Relaxed structures: Cs2SnI6

In Cs2SnI6, one Sn atom in 4 was replaced by Ti or Ge. All runs used one cell of 36 atoms, in which the atoms and the lattice relaxed.

Ti substituting for Sn in Cs2SnI6 (Fm-3m), 1 in 4, relaxed in PBE (VASP):
{"group": "Pm-3m", "cell": {"a": 11.991}, "sites": [["Cs", "8g", 0.2493, 0.2493, 0.2493], ["I", "6e", 0, 0, 0.2318], ["I", "6f", 0.2425, 0.5, 0.5], ["I", "12h", 0, 0.2572, 0.5], ["Sn", "3c", 0, 0.5, 0.5], ["Ti", "1a", 0, 0, 0]]}

Ge substituting for Sn in Cs2SnI6 (Fm-3m), 1 in 4, relaxed in PBE (VASP):
{"group": "Pm-3m", "cell": {"a": 12.0}, "sites": [["Cs", "8g", 0.2487, 0.2487, 0.2487], ["Ge", "1a", 0, 0, 0], ["I", "6e", 0, 0, 0.2327], ["I", "6f", 0.2421, 0.5, 0.5], ["I", "12h", 0, 0.2572, 0.5], ["Sn", "3c", 0, 0.5, 0.5]]}
